Relaxed structures: Sr2SeS

In Sr2SeS, one Se atom in 8 was replaced by P or Sb. All runs used one cell of 32 atoms, in which the atoms and the lattice relaxed.

P substituting for Se in Sr2SeS (P4/mmm), 1 in 8, spin-polarized, relaxed in PBE (GPAW):
{"group": "I4/mmm", "cell": {"a": 12.366, "c": 12.369}, "sites": [["P", "2b", 0, 0, 0.5], ["S", "16n", 0, 0.2502, 0.2498], ["Se", "2a", 0, 0, 0], ["Se", "4c", 0, 0.5, 0], ["Se", "8h", 0.2499, 0.2499, 0], ["Sr", "4d", 0, 0.5, 0.25], ["Sr", "4e", 0, 0, 0.2515], ["Sr", "8f", 0.25, 0.25, 0.25], ["Sr", "8i", 0, 0.25, 0], ["Sr", "8j", 0, 0.2485, 0.5]]}

Sb substituting for Se in Sr2SeS (P4/mmm), 1 in 8, spin-polarized, relaxed in PBE (GPAW):
{"group": "I4/mmm", "cell": {"a": 12.443, "c": 12.447}, "sites": [["S", "16n", 0, 0.2514, 0.2484], ["Sb", "2b", 0, 0, 0.5], ["Se", "2a", 0, 0, 0], ["Se", "4c", 0, 0.5, 0], ["Se", "8h", 0.2493, 0.2493, 0], ["Sr", "4d", 0, 0.5, 0.25], ["Sr", "4e", 0, 0, 0.2431], ["Sr", "8f", 0.25, 0.25, 0.25], ["Sr", "8i", 0, 0.2501, 0], ["Sr", "8j", 0, 0.2571, 0.5]]}

Sb substituting for Se in Sr2SeS (P4/mmm), 1 in 8, spin-polarized, relaxed in r2SCAN (VASP):
{"group": "I4/mmm", "cell": {"a": 12.394, "c": 12.422}, "sites": [["S", "16n", 0, 0.2517, 0.2483], ["Sb", "2b", 0, 0, 0.5], ["Se", "2a", 0, 0, 0], ["Se", "4c", 0, 0.5, 0], ["Se", "8h", 0.2498, 0.2498, 0], ["Sr", "4d", 0, 0.5, 0.25], ["Sr", "4e", 0, 0, 0.2428], ["Sr", "8f", 0.25, 0.25, 0.25], ["Sr", "8i", 0, 0.2499, 0], ["Sr", "8j", 0, 0.2574, 0.5]]}
